Relaxed structures: Ca3Pd2As4

One point defect at a time was put into Ca3Pd2As4: Ca vacancy (site 1 of 2); As vacancy (next to 2 As and 1 Pd); Ca-on-Pd antisite. The perfect cell has 36 atoms. Its lattice was held, and the atoms relaxed.

A neutral Ca vacancy (site 1 of 2) in Ca3Pd2As4 (C2/m), 36-atom cell, relaxed in r2SCAN:
{"group": "C2/m", "cell": {"a": 16.518, "b": 8.776, "c": 10.935, "beta": 101.1}, "sites": [["As", "4i", 0.0255, 0.5, 0.7155], ["As", "4i", 0.0261, 0, 0.7144], ["As", "4i", 0.1881, 0, 0.0531], ["As", "4i", 0.1918, 0.5, 0.0497], ["As", "8j", 0.0265, 0.2467, 0.2114], ["As", "8j", 0.1921, 0.2504, 0.5578], ["Ca", "2b", 0, 0.5, 0], ["Ca", "4h", 0, 0.2499, 0.5], ["Ca", "4i", 0.1665, 0, 0.3341], ["Ca", "4i", 0.1673, 0.5, 0.3348], ["Ca", "8j", 0.1654, 0.2479, 0.8357], ["Pd", "4i", 0.1413, 0.5, 0.609], ["Pd", "4i", 0.1416, 0, 0.6082], ["Pd", "8j", 0.1449, 0.2525, 0.1105]]}

A neutral Ca vacancy (site 1 of 2) in Ca3Pd2As4 (C2/m), 36-atom cell, relaxed in PBEsol:
{"group": "C2/m", "cell": {"a": 16.389, "b": 8.719, "c": 10.824, "beta": 101.43}, "sites": [["As", "4i", 0.0257, 0.5, 0.7152], ["As", "4i", 0.0271, 0, 0.7162], ["As", "4i", 0.1847, 0, 0.0495], ["As", "4i", 0.1914, 0.5, 0.048], ["As", "8j", 0.0261, 0.2471, 0.2103], ["As", "8j", 0.1915, 0.2504, 0.5569], ["Ca", "2b", 0, 0.5, 0], ["Ca", "4h", 0, 0.2493, 0.5], ["Ca", "4i", 0.1663, 0, 0.3328], ["Ca", "4i", 0.1673, 0.5, 0.3334], ["Ca", "8j", 0.1663, 0.2494, 0.8349], ["Pd", "4i", 0.1414, 0.5, 0.6079], ["Pd", "4i", 0.1416, 0, 0.6072], ["Pd", "8j", 0.1447, 0.2528, 0.1099]]}

A neutral As vacancy (next to 2 As and 1 Pd) in Ca3Pd2As4 (C2/m), 36-atom cell, relaxed in r2SCAN:
35
Lattice="0 8.7765 0 1.5979 -4.3882 -8.1028 -10.9348 0 -0.0114" pbc="T T T"
Ca -3.904 -2.247 -8.101
Ca -9.323 0 -8.087
Ca -3.904 2.247 -8.101
Ca -9.283 4.388 -8.101
As -6.964 -2.13 -7.722
As -1.712 0 -7.657
As -6.964 2.13 -7.722
As -1.539 4.388 -7.585
Pd -8.553 -2.203 -5.858
Pd -8.553 2.203 -5.858
Pd -3.211 0 -5.78
Pd -3.151 4.388 -5.818
Ca -0.694 -2.189 -5.38
Ca -6.236 0 -5.389
Ca -0.694 2.189 -5.38
Ca -6.243 4.388 -5.441
As -9.321 0 -5.011
As -9.344 4.388 -5.012
As -3.827 -2.215 -4.926
As -3.827 2.215 -4.926
As -0.04 0 -3.121
As -5.569 2.167 -3.12
As -5.569 6.61 -3.12
As 0.078 4.388 -3.031
Ca -3.138 0 -2.687
Ca -8.632 2.142 -2.735
Ca -3.105 4.388 -2.701
Ca -8.632 6.635 -2.735
Pd -6.047 4.388 -2.419
Pd -6.177 0 -2.292
Pd -0.77 2.192 -2.297
Pd -0.77 6.584 -2.297
As -7.787 0 -0.496
As -2.292 2.213 -0.426
As -2.292 6.564 -0.426

A neutral As vacancy (next to 2 As and 1 Pd) in Ca3Pd2As4 (C2/m), 36-atom cell, relaxed in PBEsol:
35
Lattice="0 8.7189 0 1.6073 -4.3595 -8.0355 -10.8243 0 0.0232" pbc="T T T"
Ca -3.864 -2.214 -8.019
Ca -9.196 0 -7.998
Ca -3.864 2.214 -8.019
Ca -9.128 4.359 -7.996
As -6.853 -1.984 -7.631
As -1.644 0 -7.568
As -6.853 1.984 -7.631
As -1.459 4.359 -7.496
Pd -8.456 -2.185 -5.776
Pd -8.456 2.185 -5.776
Pd -3.098 4.359 -5.769
Pd -3.146 0 -5.707
Ca -6.154 4.359 -5.408
Ca -0.67 -2.17 -5.333
Ca -6.159 0 -5.329
Ca -0.67 2.17 -5.333
As -3.77 -2.202 -4.877
As -9.225 0 -4.934
As -3.77 2.202 -4.877
As -9.187 4.359 -4.927
As -0.02 0 -3.076
As -5.494 2.146 -3.073
As 0.027 4.359 -3.064
As -5.494 6.573 -3.073
Ca -8.521 2.143 -2.661
Ca -3.087 4.359 -2.673
Ca -8.521 6.576 -2.661
Ca -3.103 0 -2.646
Pd -6.01 4.359 -2.379
Pd -0.736 2.182 -2.272
Pd -0.736 6.537 -2.272
Pd -6.135 0 -2.221
As -7.754 0 -0.429
As -2.288 2.198 -0.443
As -2.288 6.521 -0.443

A neutral Ca-on-Pd antisite in Ca3Pd2As4 (C2/m), 36-atom cell, relaxed in r2SCAN:
36
Lattice="0 8.7765 0 1.5979 -4.3882 -8.1028 -10.9348 0 -0.0114" pbc="T T T"
Ca -9.316 4.388 -8.102
As -6.95 -1.962 -7.856
As -6.95 1.962 -7.856
As -1.501 4.388 -7.666
As -5.358 0 -7.649
As -1.635 0 -7.638
Pd -8.528 -2.187 -5.959
Pd -3.419 0 -5.975
Pd -8.528 2.187 -5.959
Pd -3.045 4.388 -5.804
Ca -6.098 4.388 -5.584
Ca -0.698 -2.176 -5.444
Ca -0.698 2.176 -5.444
As -9.385 0 -5.138
Ca -6.367 0 -5.091
As -9.039 4.388 -4.965
As -3.735 -2.227 -4.853
As -3.735 2.227 -4.853
As -0.203 0 -3.197
As -5.55 2.276 -3.069
As -5.55 6.5 -3.069
As 0.333 4.388 -2.997
Ca -3.188 0 -2.773
Ca -8.834 1.744 -2.827
Ca -8.834 7.033 -2.827
Ca -3.214 4.388 -2.646
Pd -0.841 2.26 -2.429
Pd -0.841 6.516 -2.429
Pd -6.183 0 -2.256
Ca -7.331 4.388 -2.31
As -7.827 0 -0.468
As -2.181 2.249 -0.432
As -2.181 6.527 -0.432
Ca -10.91 4.388 -0.052
Ca -5.339 1.98 -0.008
Ca -5.339 6.796 -0.008

A neutral Ca-on-Pd antisite in Ca3Pd2As4 (C2/m), 36-atom cell, relaxed in PBEsol:
36
Lattice="0 8.7189 0 1.6073 -4.3595 -8.0355 -10.8243 0 0.0232" pbc="T T T"
As -6.849 -1.947 -7.759
As -6.849 1.947 -7.759
As -1.608 0 -7.57
As -1.455 4.359 -7.588
As -5.23 0 -7.547
Pd -8.427 -2.171 -5.882
Pd -3.349 0 -5.878
Pd -8.427 2.171 -5.882
Pd -3.007 4.359 -5.738
Ca -6.029 4.359 -5.502
Ca -0.665 -2.168 -5.408
Ca -0.665 2.168 -5.408
As -9.289 0 -5.083
Ca -6.298 0 -5.031
As -8.947 4.359 -4.909
As -3.648 -2.209 -4.774
As -3.648 2.209 -4.774
As -0.195 0 -3.17
As -5.492 2.262 -3.026
As 0.332 4.359 -2.968
As -5.492 6.457 -3.026
Ca -8.735 1.731 -2.78
Ca -8.735 6.988 -2.78
Ca -3.151 0 -2.712
Ca -3.188 4.359 -2.601
Pd -0.847 2.246 -2.43
Pd -0.847 6.473 -2.43
Ca -7.259 4.359 -2.251
Pd -6.116 0 -2.216
As -7.753 0 -0.435
As -2.153 2.234 -0.423
As -2.153 6.485 -0.423
Ca -10.796 0 0.012
Ca -5.289 1.957 0.009
Ca -10.793 4.359 -0.03
Ca -5.289 6.762 0.009
